Crystal record: Sn4P4I3Br (Cm)

This crystal was modelled from SnPI (Cm; itself made from SnS2 by substitution) by replacing 25% of the I by Br in an ordered pattern.

Structure relaxed by PBEsol in our DFT code. Also run on that structure: the hybrid PBE0@PBE (GPAW).

Computing times, on virtual CPUs of a shared Intel Xeon (Granite Rapids) server
Method | k-points | One run
PBEsol (our DFT code) | 4×4×4 | 3.4 min on 1 CPU
PBE0@PBE (GPAW) | 3×3×2 | not given
One run is the wall time to compute the 12-atom cell from scratch, at fixed geometry with those k-points, plus any analysis of its bands, orbitals and charges, which differs between methods.

Spin-orbit coupling is left out of the properties listed below, though the crystal holds I. The formation energy's elemental references include the Br2 molecule, the I2 molecule and orthorhombic P. In PBEsol, the conduction edge lies off the points of symmetry and was only roughly located, which at times puts the electron mass 10% or more off.

data_Sn4P4I3Br
_symmetry_space_group_name_H-M 'Cm'
_symmetry_Int_Tables_number 8
_cell_length_a 12.947
_cell_length_b 7.738
_cell_length_c 8.923
_cell_angle_alpha 90
_cell_angle_beta 128.39
_cell_angle_gamma 90
loop_
_atom_site_label
_atom_site_fract_x
_atom_site_fract_y
_atom_site_fract_z
P1 0.3845 0 0.202
P2 0.1009 0.2514 0.0786
P3 0.8554 0 0.5577
Sn1 0.6052 0 0.2736
Sn2 0.3549 0.2573 0.3528
Sn3 0.616 0 0.9014
Br1 0.3448 0 0.5892
I1 0.1688 0.2485 0.7118
I2 0.9449 0 0.1896

Band gap (eV): PBEsol gives 0.33, PBE0@PBE gives 1.55
Formation energy (eV/atom): PBEsol gives −0.111
Volume per atom (Å³): PBEsol gives 29.19
Harmonic-mean electron mass (m_e): PBEsol gives 0.445
Harmonic-mean hole mass (m_e): PBEsol gives 0.59

In PBEsol the gap is indirect; the valence edge is mainly P p and I p. The machine-learned potential PET-MAD-S 1.6 has no result, as it relaxes the crystal to another structure.